Cu6Au2S3O (Cm)

Cu6Au2S3O was built from Li3AuS2 (Ibam) by replacing 25% of the S by O in an ordered pattern, then replacing Li by Cu.

PBEsol: plane-wave DFT (Quantum ESPRESSO), gave the structure
MACE-MPA-0: machine-learned potential, relaxed for itself
PBE: plane-wave DFT (VASP), at the PBEsol geometry

Computing times, on virtual CPUs of a shared server
Method | k-points | One run
PBEsol (Quantum ESPRESSO) | 6×6×7 | 3.9 min on 16 CPUs
PBE (VASP) | 6×6×7 | not given
MACE-MPA-0 | n/a | under 1 s on 1 CPU
One run is the wall time to compute the 12-atom cell from scratch, at fixed geometry with those k-points, plus any analysis of its bands, orbitals and charges, which differs between methods.

An atom moved by 1.1 Å as the cell relaxed, so its bonds may not be those that it was built with. The cell's proportions changed by 44% as it relaxed. A machine-learned potential finds that this structure, once disturbed, distorts and gains at least 12 meV per atom. The formation energy's elemental references include the S8 molecule.

The crystal is monoclinic (Cm). Its primitive cell in extended XYZ format, in Å:
12
Lattice="-3.5542 4.785 -2.8879 -3.5542 4.785 2.8879 6.8806 -0.1515 0" pbc="T T T"
Cu 4.608 2.508 -1.362
Cu 0.36 2.17 1.282
Cu 0.36 2.17 -1.282
Cu 4.608 2.508 1.362
Cu -0.526 4.56 -1.344
Cu -0.526 4.56 1.344
O -2.109 3.947 0
S 1.751 0.984 0
S -2.715 8.369 0
S 0.878 5.817 0
Au 2.91 4.77 0
Au -0.531 9.21 0

At 0 K, MACE-MPA-0 finds a vibration that is very soft or unstable.

Property | Method and value
Band gap (eV) | PBEsol gives 0.47, PBE gives 0.53
Formation energy (eV/atom) | PBEsol gives −0.115, MACE-MPA-0 gives −0.132
Volume per atom (Å³) | PBEsol gives 15.59, MACE-MPA-0 gives 17.00
Harmonic-mean electron mass (m_e) | PBE gives 0.440

In PBEsol the gap is indirect.